Relaxed structures: CoNiGeSi

Films of CoNiGeSi with (010) faces were cut to different thicknesses. Each has the bulk's composition, and bare surfaces. Indices refer to the conventional cell of the ordered crystal (Pmc21). The in-plane lattice was held at the bulk's, and all atoms relaxed.

CoNiGeSi (Pmc21), relaxed in PBEsol:
{"group": "Pmc2_1", "cell": {"a": 3.246, "b": 5.779, "c": 5.226}, "sites": [["Co", "2a", 0, 0.0589, 0.5053], ["Ge", "2b", 0.5, 0.1674, 0.8133], ["Ni", "2b", 0.5, 0.4443, 0.4934], ["Si", "2a", 0, 0.3211, 0.188]]}

The (010) surface of CoNiGeSi (Pmc21), 5.8 Å film, relaxed in PBEsol:
8
Lattice="5.2263 0 0 0 3.2462 0 0 0 18.1359" pbc="T T F"
Ni 5.003 1.623 6.776
Si 3.628 0 7.288
Ge 1.713 1.623 8.026
Co 0.109 0 8.741
Co 2.722 0 9.395
Ge 4.326 1.623 10.11
Si 1.015 0 10.848
Ni 2.39 1.623 11.36

The (010) surface of CoNiGeSi (Pmc21), 5.8 Å film, relaxed in r2SCAN:
8
Lattice="5.1744 0 0 0 3.3056 0 0 0 18.1359" pbc="T T F"
Ni 4.937 1.653 6.788
Si 3.597 0 7.282
Ge 1.709 1.653 8.023
Co 0.106 0 8.76
Co 2.693 0 9.376
Ge 4.296 1.653 10.113
Si 1.01 0 10.854
Ni 2.35 1.653 11.348

The (010) surface of CoNiGeSi (Pmc21), 11.6 Å film, relaxed in PBEsol:
16
Lattice="5.2263 0 0 0 3.2462 0 0 0 23.9158" pbc="T T F"
Ni 4.969 1.623 6.769
Si 3.593 0 7.292
Ge 1.667 1.623 8.055
Co 0.075 0 8.744
Co 2.678 0 9.411
Ge 4.293 1.623 10.05
Si 1.018 0 10.931
Ni 2.611 1.623 11.628
Ni 5.225 1.623 12.288
Si 3.631 0 12.985
Ge 1.68 1.623 13.866
Co 0.065 0 14.505
Co 2.689 0 15.171
Ge 4.28 1.623 15.861
Si 0.98 0 16.624
Ni 2.356 1.623 17.147

The (010) surface of CoNiGeSi (Pmc21), 11.6 Å film, relaxed in r2SCAN:
16
Lattice="5.1744 0 0 0 3.3056 0 0 0 23.9158" pbc="T T F"
Ni 4.902 1.653 6.768
Si 3.561 0 7.278
Ge 1.658 1.653 8.046
Co 0.073 0 8.755
Co 2.65 0 9.386
Ge 4.258 1.653 10.04
Si 1.007 0 10.932
Ni 2.589 1.653 11.632
Ni 0.002 1.653 12.284
Si 3.594 0 12.984
Ge 1.671 1.653 13.875
Co 0.063 0 14.53
Co 2.66 0 15.161
Ge 4.246 1.653 15.87
Si 0.974 0 16.637
Ni 2.315 1.653 17.148

The (010) surface of CoNiGeSi (Pmc21), 17.3 Å film, relaxed in PBEsol:
24
Lattice="5.2263 0 0 0 3.2462 0 0 0 29.6956" pbc="T T F"
Ni 4.955 1.623 6.769
Si 3.579 0 7.292
Ge 1.652 1.623 8.058
Co 0.062 0 8.742
Co 2.667 0 9.41
Ge 4.283 1.623 10.055
Si 1.008 0 10.931
Ni 2.599 1.623 11.632
Ni 5.218 1.623 12.284
Si 3.618 0 12.992
Ge 1.664 1.623 13.883
Co 0.053 0 14.507
Co 2.666 0 15.189
Ge 4.277 1.623 15.813
Si 1.005 0 16.703
Ni 2.605 1.623 17.412
Ni 5.213 1.623 18.063
Si 3.621 0 18.765
Ge 1.67 1.623 19.641
Co 0.054 0 20.285
Co 2.675 0 20.954
Ge 4.265 1.623 21.637
Si 0.966 0 22.404
Ni 2.342 1.623 22.927

The (010) surface of CoNiGeSi (Pmc21), 17.3 Å film, relaxed in r2SCAN:
24
Lattice="5.1744 0 0 0 3.3056 0 0 0 29.6956" pbc="T T F"
Ni 4.889 1.653 6.76
Si 3.547 0 7.268
Ge 1.643 1.653 8.041
Co 0.059 0 8.744
Co 2.638 0 9.376
Ge 4.246 1.653 10.035
Si 0.997 0 10.924
Ni 2.577 1.653 11.63
Ni 5.168 1.653 12.269
Si 3.581 0 12.984
Ge 1.651 1.653 13.887
Co 0.05 0 14.526
Co 2.637 0 15.17
Ge 4.239 1.653 15.808
Si 0.994 0 16.711
Ni 2.581 1.653 17.426
Ni 5.165 1.653 18.066
Si 3.585 0 18.772
Ge 1.658 1.653 19.66
Co 0.051 0 20.319
Co 2.646 0 20.951
Ge 4.23 1.653 21.655
Si 0.96 0 22.428
Ni 2.301 1.653 22.936
